Tetragonal FeRh4ZnIn2 from first principles

The starting structure is a calculated one from the Open Quantum Materials Database.

The geometry is from PBEsol (our DFT code, 420 eV cutoff) under symmetry constraints. Values from the machine-learned potential MACE-MPA-0, r2SCAN (our DFT code) and the hybrid HSE06 (our DFT code) follow a separate relaxation.

Computing times, on virtual CPUs of a shared AMD EPYC server
Method | k-points | One run
PBEsol (our DFT code) | 9×9×6 | 73 s on 1 CPU
r2SCAN (our DFT code) | 9×9×6 | 68 s on 1 CPU
HSE06 (our DFT code) | 9×9×6 | 58 s on 16 CPUs
HSEsol (our DFT code) | 9×9×6 | 55 s on 16 CPUs
MACE-MPA-0 | n/a | under 1 s on 1 CPU
PBEsol+DMFT (w2dynamics) | 8×8×6 | not given
One run is the wall time to compute the 8-atom cell from scratch, at fixed geometry with those k-points, plus any analysis of its bands, orbitals and charges, which differs between methods. DMFT's k-points and times are for primitive cells, which can have fewer atoms, and one run covers its bands and all the iterations of its loop.

HSE06 tends to make a metal's bands too wide and its moments too large, so a GGA is often nearer to measurement. The density of states is a broadened average over interpolated bands, and can be 20% or more from the value at the Fermi level itself. Bulk FeRh4ZnIn2 was computed with parallel spins. At its relaxed geometry under PBEsol, the lower of two antiparallel starts ends about 40 meV per magnetic atom higher, and no other order was tried.

Property | Method and value
Formation energy (eV/atom) | PBEsol gives −0.316, MACE-MPA-0 gives −0.340, r2SCAN gives −0.441, HSE06 gives −0.633
Bulk modulus (GPa) | PBEsol gives 193, MACE-MPA-0 gives 163, r2SCAN gives 188
Density of states within 0.4 eV of E_F (states/eV per atom) | PBEsol gives 0.45, r2SCAN gives 0.28, HSE06 gives 0.17
Shear modulus (GPa) | PBEsol gives 74, MACE-MPA-0 gives 56, r2SCAN gives 79

LDA in the program VASP disagrees on the density of states within 0.4 eV of E_F, giving 0.59 states/eV per atom.

At 0 K, PBEsol finds no imaginary vibration at the zone centre.

The crystal is tetragonal (P4/mmm). Its primitive cell in fractional coordinates:
a, b, c = 4.361, 4.361, 6.17 Å; α, β, γ = 90°, 90°, 90°
Fe 0 0 0
Zn 0.5 0.5 0.5
Rh 0 0.5 0.2478
Rh 0 0.5 0.7522
Rh 0.5 0 0.2478
Rh 0.5 0 0.7522
In 0 0 0.5
In 0.5 0.5 0